Relaxed structures: CrAg7

One point defect at a time was put into CrAg7: Ag-on-Cr antisite; Ag vacancy (next to 12 Ag); Ag vacancy (next to 10 Ag and 2 Cr). The perfect cell has 32 atoms. Its lattice was held, and the atoms relaxed.

CrAg7 (Fm-3m), spin-polarized, relaxed in r2SCAN:
{"group": "Fm-3m", "cell": {"a": 8.198}, "sites": [["Ag", "4b", 0, 0, 0.5], ["Ag", "24d", 0, 0.25, 0.25], ["Cr", "4a", 0, 0, 0]]}

CrAg7 (Fm-3m), spin-polarized, relaxed in PBEsol:
{"group": "Fm-3m", "cell": {"a": 8.089}, "sites": [["Ag", "4b", 0, 0, 0.5], ["Ag", "24d", 0, 0.25, 0.25], ["Cr", "4a", 0, 0, 0]]}

A neutral Ag-on-Cr antisite in CrAg7 (Fm-3m), 32-atom cell, spin-polarized, relaxed in r2SCAN:
{"group": "Pm-3m", "cell": {"a": 8.198}, "sites": [["Ag", "1a", 0, 0, 0], ["Ag", "1b", 0.5, 0.5, 0.5], ["Ag", "3d", 0, 0, 0.5], ["Ag", "12i", 0, 0.2506, 0.2506], ["Ag", "12j", 0.2499, 0.2499, 0.5], ["Cr", "3c", 0, 0.5, 0.5]]}

A neutral Ag-on-Cr antisite in CrAg7 (Fm-3m), 32-atom cell, spin-polarized, relaxed in PBEsol:
{"group": "Pm-3m", "cell": {"a": 8.089}, "sites": [["Ag", "1a", 0, 0, 0], ["Ag", "1b", 0.5, 0.5, 0.5], ["Ag", "3d", 0, 0, 0.5], ["Ag", "12i", 0, 0.2511, 0.2511], ["Ag", "12j", 0.25, 0.25, 0.5], ["Cr", "3c", 0, 0.5, 0.5]]}

A neutral Ag vacancy (next to 12 Ag) in CrAg7 (Fm-3m), 32-atom cell, spin-polarized, relaxed in r2SCAN:
{"group": "Pm-3m", "cell": {"a": 8.198}, "sites": [["Ag", "3d", 0, 0, 0.5], ["Ag", "12i", 0, 0.2506, 0.2506], ["Ag", "12j", 0.2534, 0.2534, 0.5], ["Cr", "1a", 0, 0, 0], ["Cr", "3c", 0, 0.5, 0.5]]}

A neutral Ag vacancy (next to 12 Ag) in CrAg7 (Fm-3m), 32-atom cell, spin-polarized, relaxed in PBEsol:
{"group": "Pm-3m", "cell": {"a": 8.089}, "sites": [["Ag", "3d", 0, 0, 0.5], ["Ag", "12i", 0, 0.2507, 0.2507], ["Ag", "12j", 0.2533, 0.2533, 0.5], ["Cr", "1a", 0, 0, 0], ["Cr", "3c", 0, 0.5, 0.5]]}

A neutral Ag vacancy (next to 10 Ag and 2 Cr) in CrAg7 (Fm-3m), 32-atom cell, spin-polarized, relaxed in r2SCAN:
{"group": "Cmmm", "cell": {"a": 11.594, "b": 11.594, "c": 8.198}, "sites": [["Ag", "2a", 0, 0, 0], ["Ag", "2c", 0, 0.5, 0.5], ["Ag", "2d", 0, 0, 0.5], ["Ag", "4e", 0.25, 0.25, 0], ["Ag", "4f", 0.25, 0.25, 0.5], ["Ag", "4g", 0.2457, 0.5, 0], ["Ag", "4j", 0, 0.2501, 0.5], ["Ag", "16r", 0.1234, 0.3767, 0.2474], ["Ag", "16r", 0.1255, 0.1253, 0.2492], ["Cr", "4h", 0.2492, 0.5, 0.5], ["Cr", "4i", 0, 0.2528, 0]]}

A neutral Ag vacancy (next to 10 Ag and 2 Cr) in CrAg7 (Fm-3m), 32-atom cell, spin-polarized, relaxed in PBEsol:
{"group": "Cmmm", "cell": {"a": 11.44, "b": 11.44, "c": 8.089}, "sites": [["Ag", "2a", 0, 0, 0], ["Ag", "2c", 0, 0.5, 0.5], ["Ag", "2d", 0, 0, 0.5], ["Ag", "4e", 0.25, 0.25, 0], ["Ag", "4f", 0.25, 0.25, 0.5], ["Ag", "4g", 0.2456, 0.5, 0], ["Ag", "4j", 0, 0.2504, 0.5], ["Ag", "16r", 0.1234, 0.3765, 0.2472], ["Ag", "16r", 0.1256, 0.1252, 0.2494], ["Cr", "4h", 0.2488, 0.5, 0.5], ["Cr", "4i", 0, 0.2523, 0]]}
